Relaxed structures: FeSbTe

A uniaxial stress strained FeSbTe along [100]. Positive strain is tensile. The atoms and the rest of the lattice relaxed, so that the only stress is the imposed one.

FeSbTe (P21/c), relaxed in HSE06 (VASP):
{"group": "P2_1/c", "cell": {"a": 6.431, "b": 6.346, "c": 6.453, "beta": 115.08}, "sites": [["Fe", "4e", 0.2213, 0.0026, 0.2085], ["Sb", "4e", 0.3594, 0.6424, 0.1217], ["Te", "4e", 0.1507, 0.1365, 0.8264]]}

FeSbTe (P21/c), relaxed in r2SCAN (VASP):
{"group": "P2_1/c", "cell": {"a": 6.483, "b": 6.35, "c": 6.51, "beta": 114.4}, "sites": [["Fe", "4e", 0.2233, 0.0017, 0.2105], ["Sb", "4e", 0.3612, 0.6439, 0.1205], ["Te", "4e", 0.1502, 0.1389, 0.829]]}

FeSbTe (P21/c), +0.75% uniaxial strain along [100], relaxed in HSE06 (VASP):
{"group": "P2_1/c", "cell": {"a": 6.48, "b": 6.339, "c": 6.456, "beta": 115.36}, "sites": [["Fe", "4e", 0.2211, 0.0026, 0.2092], ["Sb", "4e", 0.3601, 0.6424, 0.1229], ["Te", "4e", 0.1502, 0.1361, 0.8264]]}

FeSbTe (P21/c), +0.75% uniaxial strain along [100], relaxed in PBEsol (VASP):
{"group": "P2_1/c", "cell": {"a": 6.485, "b": 6.274, "c": 6.469, "beta": 115.26}, "sites": [["Fe", "4e", 0.2222, 0.0009, 0.2094], ["Sb", "4e", 0.3627, 0.6456, 0.1208], ["Te", "4e", 0.1491, 0.1408, 0.8279]]}

FeSbTe (P21/c), +0.75% uniaxial strain along [100], relaxed in r2SCAN (VASP):
{"group": "P2_1/c", "cell": {"a": 6.534, "b": 6.342, "c": 6.514, "beta": 114.69}, "sites": [["Fe", "4e", 0.2231, 0.0017, 0.2111], ["Sb", "4e", 0.362, 0.6438, 0.1217], ["Te", "4e", 0.1497, 0.1387, 0.829]]}

FeSbTe (P21/c), +1.5% uniaxial strain along [100], relaxed in HSE06 (VASP):
{"group": "P2_1/c", "cell": {"a": 6.528, "b": 6.333, "c": 6.459, "beta": 115.63}, "sites": [["Fe", "4e", 0.2209, 0.0025, 0.2099], ["Sb", "4e", 0.3608, 0.6424, 0.1241], ["Te", "4e", 0.1497, 0.1358, 0.8264]]}

FeSbTe (P21/c), +1.5% uniaxial strain along [100], relaxed in PBEsol (VASP):
{"group": "P2_1/c", "cell": {"a": 6.533, "b": 6.267, "c": 6.472, "beta": 115.55}, "sites": [["Fe", "4e", 0.222, 0.0009, 0.21], ["Sb", "4e", 0.3636, 0.6456, 0.1218], ["Te", "4e", 0.1485, 0.1404, 0.8277]]}

FeSbTe (P21/c), +1.5% uniaxial strain along [100], relaxed in r2SCAN (VASP):
{"group": "P2_1/c", "cell": {"a": 6.583, "b": 6.335, "c": 6.517, "beta": 114.96}, "sites": [["Fe", "4e", 0.2229, 0.0017, 0.2117], ["Sb", "4e", 0.3626, 0.6437, 0.1227], ["Te", "4e", 0.1492, 0.1384, 0.829]]}

FeSbTe (P21/c), +2.25% uniaxial strain along [100], relaxed in HSE06 (VASP):
{"group": "P2_1/c", "cell": {"a": 6.576, "b": 6.327, "c": 6.461, "beta": 115.88}, "sites": [["Fe", "4e", 0.2207, 0.0025, 0.2106], ["Sb", "4e", 0.3615, 0.6424, 0.1255], ["Te", "4e", 0.1492, 0.1355, 0.8264]]}

FeSbTe (P21/c), +2.25% uniaxial strain along [100], relaxed in PBEsol (VASP):
{"group": "P2_1/c", "cell": {"a": 6.581, "b": 6.259, "c": 6.476, "beta": 115.84}, "sites": [["Fe", "4e", 0.2217, 0.0009, 0.2104], ["Sb", "4e", 0.3644, 0.6455, 0.1228], ["Te", "4e", 0.148, 0.1402, 0.8276]]}

FeSbTe (P21/c), +2.25% uniaxial strain along [100], relaxed in r2SCAN (VASP):
{"group": "P2_1/c", "cell": {"a": 6.631, "b": 6.328, "c": 6.521, "beta": 115.19}, "sites": [["Fe", "4e", 0.2227, 0.0017, 0.2123], ["Sb", "4e", 0.3632, 0.6437, 0.1236], ["Te", "4e", 0.1486, 0.1382, 0.8289]]}

FeSbTe (P21/c), +2.25% uniaxial strain along [100], other dimensions held, relaxed in HSE06 (VASP):
{"group": "P2_1/c", "cell": {"a": 6.576, "b": 6.346, "c": 6.48, "beta": 115.56}, "sites": [["Fe", "4e", 0.2208, 0.0026, 0.2103], ["Sb", "4e", 0.3611, 0.6421, 0.1246], ["Te", "4e", 0.1493, 0.1354, 0.8265]]}

FeSbTe (P21/c), +2.25% uniaxial strain along [100], other dimensions held, relaxed in PBEsol (VASP):
{"group": "P2_1/c", "cell": {"a": 6.581, "b": 6.283, "c": 6.492, "beta": 115.46}, "sites": [["Fe", "4e", 0.2219, 0.0009, 0.2104], ["Sb", "4e", 0.3641, 0.6454, 0.1221], ["Te", "4e", 0.148, 0.1403, 0.8279]]}

FeSbTe (P21/c), +2.25% uniaxial strain along [100], other dimensions held, relaxed in r2SCAN (VASP):
{"group": "P2_1/c", "cell": {"a": 6.631, "b": 6.349, "c": 6.536, "beta": 114.88}, "sites": [["Fe", "4e", 0.2229, 0.0017, 0.2122], ["Sb", "4e", 0.363, 0.6435, 0.1231], ["Te", "4e", 0.1486, 0.1382, 0.8292]]}
